Relaxed structures: AgCuBi

A uniaxial stress strained AgCuBi along [100]. Positive strain is tensile. Indices refer to the conventional cell of the ordered crystal (I4/mmm). On the tetragonal axes of the simpler crystal in which Ag and Bi aren't told apart, [100] is of the type <110>. The atoms and the rest of the lattice relaxed, so that the only stress is the imposed one.

AgCuBi (I4/mmm), relaxed in SCAN+rVV10 (VASP):
{"group": "I4/mmm", "cell": {"a": 4.285, "c": 12.8}, "sites": [["Ag", "4e", 0, 0, 0.1223], ["Bi", "4e", 0, 0, 0.3521], ["Cu", "4c", 0, 0.5, 0]]}

AgCuBi (I4/mmm), -2.4% uniaxial strain along [100], relaxed in r2SCAN (VASP):
{"group": "Immm", "cell": {"a": 4.215, "b": 4.343, "c": 13.105}, "sites": [["Ag", "4i", 0, 0, 0.1216], ["Bi", "4i", 0, 0, 0.3519], ["Cu", "2b", 0, 0.5, 0.5], ["Cu", "2d", 0, 0.5, 0]]}

AgCuBi (I4/mmm), -2.4% uniaxial strain along [100], relaxed in PBEsol (VASP):
{"group": "Immm", "cell": {"a": 4.146, "b": 4.266, "c": 13.121}, "sites": [["Ag", "4i", 0, 0, 0.121], ["Bi", "4i", 0, 0, 0.3472], ["Cu", "2b", 0, 0.5, 0.5], ["Cu", "2d", 0, 0.5, 0]]}

AgCuBi (I4/mmm), -2.4% uniaxial strain along [100], relaxed in SCAN+rVV10 (VASP):
{"group": "Immm", "cell": {"a": 4.182, "b": 4.304, "c": 12.929}, "sites": [["Ag", "4i", 0, 0, 0.1231], ["Bi", "4i", 0, 0, 0.3513], ["Cu", "2b", 0, 0.5, 0.5], ["Cu", "2d", 0, 0.5, 0]]}

AgCuBi (I4/mmm), -2.4% uniaxial strain along [100], relaxed in LDA (CP2K):
{"group": "Immm", "cell": {"a": 4.141, "b": 4.255, "c": 12.952}, "sites": [["Ag", "4i", 0, 0, 0.1202], ["Bi", "4i", 0, 0, 0.3475], ["Cu", "2b", 0, 0.5, 0.5], ["Cu", "2d", 0, 0.5, 0]]}

AgCuBi (I4/mmm), -1.2% uniaxial strain along [100], relaxed in r2SCAN (VASP):
{"group": "Immm", "cell": {"a": 4.267, "b": 4.332, "c": 13.035}, "sites": [["Ag", "4i", 0, 0, 0.1213], ["Bi", "4i", 0, 0, 0.3525], ["Cu", "2b", 0, 0.5, 0.5], ["Cu", "2d", 0, 0.5, 0]]}

AgCuBi (I4/mmm), -1.2% uniaxial strain along [100], relaxed in PBEsol (VASP):
{"group": "Immm", "cell": {"a": 4.197, "b": 4.256, "c": 13.037}, "sites": [["Ag", "4i", 0, 0, 0.1207], ["Bi", "4i", 0, 0, 0.3478], ["Cu", "2b", 0, 0.5, 0.5], ["Cu", "2d", 0, 0.5, 0]]}

AgCuBi (I4/mmm), -1.2% uniaxial strain along [100], relaxed in SCAN+rVV10 (VASP):
{"group": "Immm", "cell": {"a": 4.233, "b": 4.298, "c": 12.864}, "sites": [["Ag", "4i", 0, 0, 0.1228], ["Bi", "4i", 0, 0, 0.3519], ["Cu", "2b", 0, 0.5, 0.5], ["Cu", "2d", 0, 0.5, 0]]}

AgCuBi (I4/mmm), -1.2% uniaxial strain along [100], relaxed in LDA (CP2K):
{"group": "Immm", "cell": {"a": 4.192, "b": 4.247, "c": 12.865}, "sites": [["Ag", "4i", 0, 0, 0.1198], ["Bi", "4i", 0, 0, 0.3482], ["Cu", "2b", 0, 0.5, 0.5], ["Cu", "2d", 0, 0.5, 0]]}

AgCuBi (I4/mmm), +1.2% uniaxial strain along [100], relaxed in r2SCAN (VASP):
{"group": "Immm", "cell": {"a": 4.311, "b": 4.371, "c": 12.908}, "sites": [["Ag", "4i", 0, 0, 0.1205], ["Bi", "4i", 0, 0, 0.3533], ["Cu", "2b", 0, 0.5, 0.5], ["Cu", "2d", 0, 0.5, 0]]}

AgCuBi (I4/mmm), +1.2% uniaxial strain along [100], relaxed in PBEsol (VASP):
{"group": "Immm", "cell": {"a": 4.241, "b": 4.299, "c": 12.87}, "sites": [["Ag", "4i", 0, 0, 0.1202], ["Bi", "4i", 0, 0, 0.349], ["Cu", "2b", 0, 0.5, 0.5], ["Cu", "2d", 0, 0.5, 0]]}

AgCuBi (I4/mmm), +1.2% uniaxial strain along [100], relaxed in SCAN+rVV10 (VASP):
{"group": "Immm", "cell": {"a": 4.276, "b": 4.336, "c": 12.723}, "sites": [["Ag", "4i", 0, 0, 0.1217], ["Bi", "4i", 0, 0, 0.3524], ["Cu", "2b", 0, 0.5, 0.5], ["Cu", "2d", 0, 0.5, 0]]}

AgCuBi (I4/mmm), +1.2% uniaxial strain along [100], relaxed in LDA (CP2K):
{"group": "Immm", "cell": {"a": 4.241, "b": 4.294, "c": 12.681}, "sites": [["Ag", "4i", 0, 0, 0.1192], ["Bi", "4i", 0, 0, 0.3494], ["Cu", "2b", 0, 0.5, 0.5], ["Cu", "2d", 0, 0.5, 0]]}

AgCuBi (I4/mmm), +2.4% uniaxial strain along [100], relaxed in r2SCAN (VASP):
{"group": "Immm", "cell": {"a": 4.308, "b": 4.423, "c": 12.827}, "sites": [["Ag", "4i", 0, 0, 0.12], ["Bi", "4i", 0, 0, 0.3537], ["Cu", "2b", 0, 0.5, 0.5], ["Cu", "2d", 0, 0.5, 0]]}

AgCuBi (I4/mmm), +2.4% uniaxial strain along [100], relaxed in PBEsol (VASP):
{"group": "Immm", "cell": {"a": 4.245, "b": 4.35, "c": 12.768}, "sites": [["Ag", "4i", 0, 0, 0.1198], ["Bi", "4i", 0, 0, 0.3497], ["Cu", "2b", 0, 0.5, 0.5], ["Cu", "2d", 0, 0.5, 0]]}

AgCuBi (I4/mmm), +2.4% uniaxial strain along [100], relaxed in PBEsol+D3(BJ) (GPAW):
{"group": "Immm", "cell": {"a": 4.147, "b": 4.267, "c": 12.685}, "sites": [["Ag", "4i", 0, 0, 0.1222], ["Bi", "4i", 0, 0, 0.3478], ["Cu", "2b", 0, 0.5, 0.5], ["Cu", "2d", 0, 0.5, 0]]}

AgCuBi (I4/mmm), +2.4% uniaxial strain along [100], relaxed in SCAN+rVV10 (VASP):
{"group": "Immm", "cell": {"a": 4.268, "b": 4.387, "c": 12.652}, "sites": [["Ag", "4i", 0, 0, 0.1212], ["Bi", "4i", 0, 0, 0.3527], ["Cu", "2b", 0, 0.5, 0.5], ["Cu", "2d", 0, 0.5, 0]]}

AgCuBi (I4/mmm), +2.4% uniaxial strain along [100], relaxed in LDA (CP2K):
{"group": "Immm", "cell": {"a": 4.24, "b": 4.345, "c": 12.596}, "sites": [["Ag", "4i", 0, 0, 0.1188], ["Bi", "4i", 0, 0, 0.35], ["Cu", "2b", 0, 0.5, 0.5], ["Cu", "2d", 0, 0.5, 0]]}

AgCuBi (I4/mmm), +2.4% uniaxial strain along [100], other dimensions held, relaxed in r2SCAN (VASP):
{"group": "Immm", "cell": {"a": 4.319, "b": 4.423, "c": 12.976}, "sites": [["Ag", "4i", 0, 0, 0.1197], ["Bi", "4i", 0, 0, 0.3543], ["Cu", "2b", 0, 0.5, 0.5], ["Cu", "2d", 0, 0.5, 0]]}

AgCuBi (I4/mmm), +2.4% uniaxial strain along [100], other dimensions held, relaxed in PBEsol (VASP):
{"group": "Immm", "cell": {"a": 4.248, "b": 4.35, "c": 12.954}, "sites": [["Ag", "4i", 0, 0, 0.1195], ["Bi", "4i", 0, 0, 0.3497], ["Cu", "2b", 0, 0.5, 0.5], ["Cu", "2d", 0, 0.5, 0]]}

AgCuBi (I4/mmm), +2.4% uniaxial strain along [100], other dimensions held, relaxed in SCAN+rVV10 (VASP):
{"group": "Immm", "cell": {"a": 4.285, "b": 4.387, "c": 12.801}, "sites": [["Ag", "4i", 0, 0, 0.1211], ["Bi", "4i", 0, 0, 0.3531], ["Cu", "2b", 0, 0.5, 0.5], ["Cu", "2d", 0, 0.5, 0]]}

AgCuBi (I4/mmm), +2.4% uniaxial strain along [100], other dimensions held, relaxed in LDA (CP2K):
{"group": "Immm", "cell": {"a": 4.243, "b": 4.345, "c": 12.773}, "sites": [["Ag", "4i", 0, 0, 0.1185], ["Bi", "4i", 0, 0, 0.35], ["Cu", "2b", 0, 0.5, 0.5], ["Cu", "2d", 0, 0.5, 0]]}
